Relaxed structures: CuZnBi

In CuZnBi, every Bi atom was replaced by As or Sb. Each began in the structure of CuZnBi, and the atoms and the lattice relaxed within its symmetry.

CuZnBi (Cmcm), relaxed in r2SCAN+rVV10 (our DFT code) (doubtful: two programs disagree under rVV10):
{"group": "Cmcm", "cell": {"a": 3.213, "b": 19.225, "c": 3.892}, "sites": [["Bi", "4c", 0, 0.333, 0.25], ["Cu", "4c", 0, 0.0448, 0.75], ["Zn", "4c", 0, 0.443, 0.75]]}

CuZnBi (Cmcm), relaxed in optPBE-vdW (VASP):
{"group": "Cmcm", "cell": {"a": 3.273, "b": 19.381, "c": 4.015}, "sites": [["Bi", "4c", 0, 0.3302, 0.25], ["Cu", "4c", 0, 0.0444, 0.75], ["Zn", "4c", 0, 0.44, 0.75]]}

CuZnBi (Cmcm), relaxed in LDA (CP2K):
{"group": "Cmcm", "cell": {"a": 3.183, "b": 18.918, "c": 3.848}, "sites": [["Bi", "4c", 0, 0.3302, 0.25], ["Cu", "4c", 0, 0.0449, 0.75], ["Zn", "4c", 0, 0.442, 0.75]]}

CuZnAs (Cmcm), unstable to distortion according to a learned potential, relaxed in rVV10 (our DFT code):
{"group": "Cmcm", "cell": {"a": 2.87, "b": 17.333, "c": 4.135}, "sites": [["As", "4c", 0, 0.3253, 0.25], ["Cu", "4c", 0, 0.0461, 0.75], ["Zn", "4c", 0, 0.4166, 0.75]]}

CuZnAs (Cmcm), unstable to distortion according to a learned potential, relaxed in optPBE-vdW (VASP):
{"group": "Cmcm", "cell": {"a": 2.869, "b": 17.417, "c": 4.141}, "sites": [["As", "4c", 0, 0.3265, 0.25], ["Cu", "4c", 0, 0.0456, 0.75], ["Zn", "4c", 0, 0.4162, 0.75]]}

CuZnAs (Cmcm), unstable to distortion according to a learned potential, relaxed in LDA (CP2K):
{"group": "Cmcm", "cell": {"a": 2.763, "b": 16.562, "c": 4.018}, "sites": [["As", "4c", 0, 0.3216, 0.25], ["Cu", "4c", 0, 0.0467, 0.75], ["Zn", "4c", 0, 0.4153, 0.75]]}

CuZnSb (Cmcm), unstable to distortion according to a learned potential, relaxed in rVV10 (our DFT code):
{"group": "Cmcm", "cell": {"a": 3.166, "b": 18.783, "c": 4.052}, "sites": [["Cu", "4c", 0, 0.0456, 0.75], ["Sb", "4c", 0, 0.3304, 0.25], ["Zn", "4c", 0, 0.4349, 0.75]]}

CuZnSb (Cmcm), unstable to distortion according to a learned potential, relaxed in optPBE-vdW (VASP):
{"group": "Cmcm", "cell": {"a": 3.162, "b": 18.893, "c": 4.057}, "sites": [["Cu", "4c", 0, 0.0448, 0.75], ["Sb", "4c", 0, 0.3313, 0.25], ["Zn", "4c", 0, 0.4343, 0.75]]}

CuZnSb (Cmcm), unstable to distortion according to a learned potential, relaxed in LDA (CP2K):
{"group": "Cmcm", "cell": {"a": 3.065, "b": 18.245, "c": 3.92}, "sites": [["Cu", "4c", 0, 0.0454, 0.75], ["Sb", "4c", 0, 0.3299, 0.25], ["Zn", "4c", 0, 0.4353, 0.75]]}

CuZnSb (Cmcm), held on the lattice of CuZnBi, relaxed in r2SCAN+rVV10 (our DFT code) (doubtful: two programs disagree under rVV10):
{"group": "Cmcm", "cell": {"a": 3.212, "b": 19.213, "c": 3.892}, "sites": [["Cu", "4c", 0, 0.0451, 0.75], ["Sb", "4c", 0, 0.3393, 0.25], ["Zn", "4c", 0, 0.4415, 0.75]]}

CuZnSb (Cmcm), held on the lattice of CuZnBi, relaxed in rVV10 (our DFT code) (doubtful: two programs disagree under rVV10):
{"group": "Cmcm", "cell": {"a": 3.282, "b": 19.264, "c": 3.998}, "sites": [["Cu", "4c", 0, 0.0456, 0.75], ["Sb", "4c", 0, 0.3354, 0.25], ["Zn", "4c", 0, 0.4391, 0.75]]}

CuZnSb (Cmcm), held on the lattice of CuZnBi, relaxed in optPBE-vdW (VASP):
{"group": "Cmcm", "cell": {"a": 3.273, "b": 19.367, "c": 4.015}, "sites": [["Cu", "4c", 0, 0.0447, 0.75], ["Sb", "4c", 0, 0.3367, 0.25], ["Zn", "4c", 0, 0.4385, 0.75]]}

CuZnSb (Cmcm), held on the lattice of CuZnBi, relaxed in LDA (CP2K):
{"group": "Cmcm", "cell": {"a": 3.183, "b": 18.919, "c": 3.848}, "sites": [["Cu", "4c", 0, 0.0452, 0.75], ["Sb", "4c", 0, 0.3366, 0.25], ["Zn", "4c", 0, 0.4405, 0.75]]}
